Relaxed structures: Cu2InGaS4

In Cu2InGaS4, one Cu atom in 8 was replaced by Ag, Hg or Pb. All runs used one cell of 32 atoms, in which the atoms and the lattice relaxed.

Ag substituting for Cu in Cu2InGaS4 (I-42m), 1 in 8, relaxed in r2SCAN (VASP):
{"group": "I-4", "cell": {"a": 7.707, "c": 21.754}, "sites": [["Ag", "2b", 0, 0, 0.5], ["Cu", "2a", 0, 0, 0], ["Cu", "2c", 0, 0.5, 0.25], ["Cu", "2d", 0, 0.5, 0.75], ["Cu", "4e", 0, 0, 0.2527], ["Cu", "4f", 0, 0.5, 0.5032], ["Ga", "8g", 0.2465, 0.753, 0.1268], ["In", "8g", 0.2476, 0.248, 0.1268], ["S", "8g", 0.0149, 0.2485, 0.9405], ["S", "8g", 0.0149, 0.7535, 0.1937], ["S", "8g", 0.0157, 0.7481, 0.6909], ["S", "8g", 0.0159, 0.2679, 0.4361]]}

Ag substituting for Cu in Cu2InGaS4 (I-42m), 1 in 8, relaxed in PBEsol (VASP):
{"group": "I-4", "cell": {"a": 7.67, "c": 21.551}, "sites": [["Ag", "2b", 0, 0, 0.5], ["Cu", "2a", 0, 0, 0], ["Cu", "2c", 0, 0.5, 0.25], ["Cu", "2d", 0, 0.5, 0.75], ["Cu", "4e", 0, 0, 0.2527], ["Cu", "4f", 0, 0.5, 0.5031], ["Ga", "8g", 0.2464, 0.753, 0.1267], ["In", "8g", 0.2479, 0.2481, 0.1266], ["S", "8g", 0.0145, 0.7532, 0.1945], ["S", "8g", 0.0148, 0.2485, 0.9416], ["S", "8g", 0.0156, 0.7482, 0.6918], ["S", "8g", 0.0159, 0.2674, 0.4373]]}

Hg substituting for Cu in Cu2InGaS4 (I-42m), 1 in 8, relaxed in r2SCAN (VASP):
{"group": "I-4", "cell": {"a": 7.801, "c": 21.618}, "sites": [["Cu", "2a", 0, 0, 0], ["Cu", "2c", 0, 0.5, 0.25], ["Cu", "2d", 0, 0.5, 0.75], ["Cu", "4e", 0, 0, 0.2525], ["Cu", "4f", 0, 0.5, 0.5038], ["Ga", "8g", 0.2436, 0.2468, 0.8722], ["Hg", "2b", 0, 0, 0.5], ["In", "8g", 0.2422, 0.753, 0.8715], ["S", "8g", 0.0153, 0.2727, 0.435], ["S", "8g", 0.017, 0.2483, 0.9411], ["S", "8g", 0.0171, 0.7485, 0.6915], ["S", "8g", 0.0171, 0.753, 0.1946]]}

Hg substituting for Cu in Cu2InGaS4 (I-42m), 1 in 8, relaxed in PBEsol (VASP):
{"group": "I-4", "cell": {"a": 7.76, "c": 21.433}, "sites": [["Cu", "2a", 0, 0, 0], ["Cu", "2c", 0, 0.5, 0.25], ["Cu", "2d", 0, 0.5, 0.75], ["Cu", "4e", 0, 0, 0.2524], ["Cu", "4f", 0, 0.5, 0.5039], ["Ga", "8g", 0.2433, 0.2471, 0.8723], ["Hg", "2b", 0, 0, 0.5], ["In", "8g", 0.2421, 0.7528, 0.8715], ["S", "8g", 0.015, 0.2732, 0.4359], ["S", "8g", 0.0166, 0.2481, 0.9421], ["S", "8g", 0.0168, 0.7485, 0.6925], ["S", "8g", 0.0169, 0.7527, 0.1954]]}

Pb substituting for Cu in Cu2InGaS4 (I-42m), 1 in 8, relaxed in r2SCAN (VASP):
{"group": "I-4", "cell": {"a": 7.835, "c": 21.852}, "sites": [["Cu", "2a", 0, 0, 0], ["Cu", "2c", 0, 0.5, 0.25], ["Cu", "2d", 0, 0.5, 0.75], ["Cu", "4e", 0, 0, 0.2557], ["Cu", "4f", 0, 0.5, 0.5053], ["Ga", "8g", 0.2409, 0.2432, 0.8702], ["In", "8g", 0.2387, 0.7563, 0.8692], ["Pb", "2b", 0, 0, 0.5], ["S", "8g", 0.0153, 0.2899, 0.4285], ["S", "8g", 0.0173, 0.7567, 0.1972], ["S", "8g", 0.0175, 0.7464, 0.6911], ["S", "8g", 0.0175, 0.2473, 0.9405]]}

Pb substituting for Cu in Cu2InGaS4 (I-42m), 1 in 8, relaxed in PBEsol (VASP):
{"group": "I-4", "cell": {"a": 7.789, "c": 21.687}, "sites": [["Cu", "2a", 0, 0, 0], ["Cu", "2c", 0, 0.5, 0.25], ["Cu", "2d", 0, 0.5, 0.75], ["Cu", "4e", 0, 0, 0.2556], ["Cu", "4f", 0, 0.5, 0.5059], ["Ga", "8g", 0.2405, 0.2431, 0.8703], ["In", "8g", 0.2388, 0.756, 0.8694], ["Pb", "2b", 0, 0, 0.5], ["S", "8g", 0.0152, 0.292, 0.4293], ["S", "8g", 0.0167, 0.7563, 0.1981], ["S", "8g", 0.0169, 0.2469, 0.9415], ["S", "8g", 0.0172, 0.7464, 0.6921]]}
